Crystal record: HgSnSe3 (R3m)

HgSnSe3 was modelled from ZnSnTe3 (R3m; itself made from Sb2Te3 by substitution) by replacing Zn by Hg, then replacing Te by Se.

PBEsol: plane-wave DFT (VASP), gave the structure

Computing times, on virtual CPUs of a shared server
Method | k-points | One run
PBEsol (VASP) | 10×10×10 | 1.9 min on 1 CPU
One run is the wall time to compute the 5-atom cell from scratch, at fixed geometry with those k-points, plus any analysis of its bands, orbitals and charges, which differs between methods.

A machine-learned potential finds that this structure, once disturbed, distorts and gains at least 25 meV per atom. The density of states is a broadened average over interpolated bands, and can be 20% or more from the value at the Fermi level itself.

The crystal is trigonal, R3m (No. 160, hexagonal axes), with a = 4.029 Å, c = 25.463 Å. Its sites are Hg 3a (0, 0, 0.5949); Sn 3a (0, 0, 0.4008); Se 3a (0, 0, 0.7926), 3a (0, 0, 0.2105), 3a (0, 0, 0.0012).

Property | PBEsol
Formation energy (eV/atom) | −0.193
Volume per atom (Å³) | 23.87
Density of states at E_F (states/eV per atom) | 0.42

It has no band gap in PBEsol, and the states at the Fermi level are mainly Se p. Local-orbital PBE in the program CP2K disagrees on the volume per atom, giving 26.46 Å³. The machine-learned potential SevenNet-l3i5 has no result, as it relaxes the crystal to another structure.